Relaxed structures: K2PdCl4

In K2PdCl4, every Cl atom was replaced by F or Br. Each began in the structure of K2PdCl4, and the atoms and the lattice relaxed within its symmetry.

K2PdCl4 (P4/mmm), relaxed in r2SCAN (VASP):
{"group": "P4/mmm", "cell": {"a": 7.066, "c": 4.082}, "sites": [["Cl", "4j", 0.2319, 0.2319, 0], ["K", "2e", 0, 0.5, 0.5], ["Pd", "1a", 0, 0, 0]]}

K2PdCl4 (P4/mmm), relaxed in rev-vdW-DF2 (CP2K):
{"group": "P4/mmm", "cell": {"a": 7.017, "c": 4.078}, "sites": [["Cl", "4j", 0.2358, 0.2358, 0], ["K", "2e", 0, 0.5, 0.5], ["Pd", "1a", 0, 0, 0]]}

K2PdF4 (P4/mmm), relaxed in rev-vdW-DF2 (CP2K):
{"group": "P4/mmm", "cell": {"a": 6.094, "c": 3.488}, "sites": [["F", "4j", 0.2311, 0.2311, 0], ["K", "2e", 0, 0.5, 0.5], ["Pd", "1a", 0, 0, 0]]}

K2PdBr4 (P4/mmm), relaxed in r2SCAN (VASP):
{"group": "P4/mmm", "cell": {"a": 7.446, "c": 4.295}, "sites": [["Br", "4j", 0.2336, 0.2336, 0], ["K", "2e", 0, 0.5, 0.5], ["Pd", "1a", 0, 0, 0]]}

K2PdBr4 (P4/mmm), relaxed in rev-vdW-DF2 (CP2K):
{"group": "P4/mmm", "cell": {"a": 7.391, "c": 4.276}, "sites": [["Br", "4j", 0.238, 0.238, 0], ["K", "2e", 0, 0.5, 0.5], ["Pd", "1a", 0, 0, 0]]}

K2PdBr4 (P4/mmm), held on the lattice of K2PdCl4, relaxed in r2SCAN (VASP):
{"group": "P4/mmm", "cell": {"a": 7.066, "c": 4.082}, "sites": [["Br", "4j", 0.2442, 0.2442, 0], ["K", "2e", 0, 0.5, 0.5], ["Pd", "1a", 0, 0, 0]]}

K2PdBr4 (P4/mmm), held on the lattice of K2PdCl4, relaxed in rev-vdW-DF2 (CP2K):
{"group": "P4/mmm", "cell": {"a": 7.016, "c": 4.077}, "sites": [["Br", "4j", 0.2484, 0.2484, 0], ["K", "2e", 0, 0.5, 0.5], ["Pd", "1a", 0, 0, 0]]}
